Trigonal La6Co2Pd from first principles

La6Co2Pd was derived from La6Co2Ni (P-31m) by replacing Ni by Pd, then rearranging the Co and Pd atoms into a pattern of space group P-31c.

Our DFT code relaxed the cell in r2SCAN, with our DFT code's soft PAW datasets, plane waves to 500 eV, Gaussian smearing of 0.1 eV. That geometry also served for the hybrid HSE06 (our DFT code). A copy was also relaxed with PBEsol (our DFT code) and the machine-learned potential MACE-MPA-0.

Computing times, on virtual CPUs of a shared AMD EPYC server
Method | k-points | One run
r2SCAN (our DFT code) | 6×6×3 | 2.1 min on 2 CPUs
r2SCAN (VASP) | 6×6×3 | not given
PBEsol (our DFT code) | 6×6×3 | 2.3 min on 1 CPU
r2SCAN (our DFT code, second run) | 6×6×3 | 88 s on 2 CPUs
HSE06 (our DFT code) | 6×6×3 | 1.7 min on 16 CPUs
MACE-MPA-0 | n/a | under 1 s on 1 CPU
PBEsol+DMFT (w2dynamics) | 6×6×2 | not given
One run is the wall time to compute the 18-atom cell from scratch, at fixed geometry with those k-points, plus any analysis of its bands, orbitals and charges, which differs between methods. DMFT's k-points and times are for primitive cells, which can have fewer atoms, and one run covers its bands and all the iterations of its loop.

The properties listed below are for a state with no moment on Co. HSE06 tends to make a metal's bands too wide and its moments too large, so a GGA is often nearer to measurement. The density of states is a broadened average over interpolated bands, and can be 20% or more from the value at the Fermi level itself. The k-mesh alone can make changes of about 3% in the density of states, so its trend here is hardly resolved.

Trigonal, P-31c (No. 163), with a = 7.133 Å, c = 13.474 Å
Co 2a (0, 0, 1/4), 2d (2/3, 1/3, 1/4)
Pd 2c (1/3, 2/3, 1/4)
La 12i (0.3332, 0.0207, 0.3619)

Formation energy (eV/atom): r2SCAN gives −0.140, PBEsol gives −0.164, MACE-MPA-0 gives −0.227
Volume per atom (Å³): r2SCAN gives 32.98, PBEsol gives 29.97, MACE-MPA-0 gives 33.23
Bulk modulus (GPa): PBEsol gives 23, MACE-MPA-0 gives 25
Density of states within 0.4 eV of E_F (states/eV per atom): r2SCAN gives 1.01, HSE06 gives 0.82, PBEsol gives 1.10
Shear modulus (GPa): PBEsol gives 10, MACE-MPA-0 gives 9
Debye temperature from elasticity (K): PBEsol gives 135, MACE-MPA-0 gives 125

It has no band gap in r2SCAN. It has none in HSE06 either. Dynamical mean-field theory (PBEsol+DMFT in w2dynamics; U = 7.3 eV and J = 0.88 eV on Co d; no 4f states) describes the paramagnet at 600 K. Such results depend on U and J. The paramagnet is a Fermi liquid. It has a mass enhancement of 1.0 and no large unscreened d moment.

At 0 K, PBEsol finds no imaginary vibration at the zone centre, though MACE-MPA-0 finds a vibration that is very soft or unstable.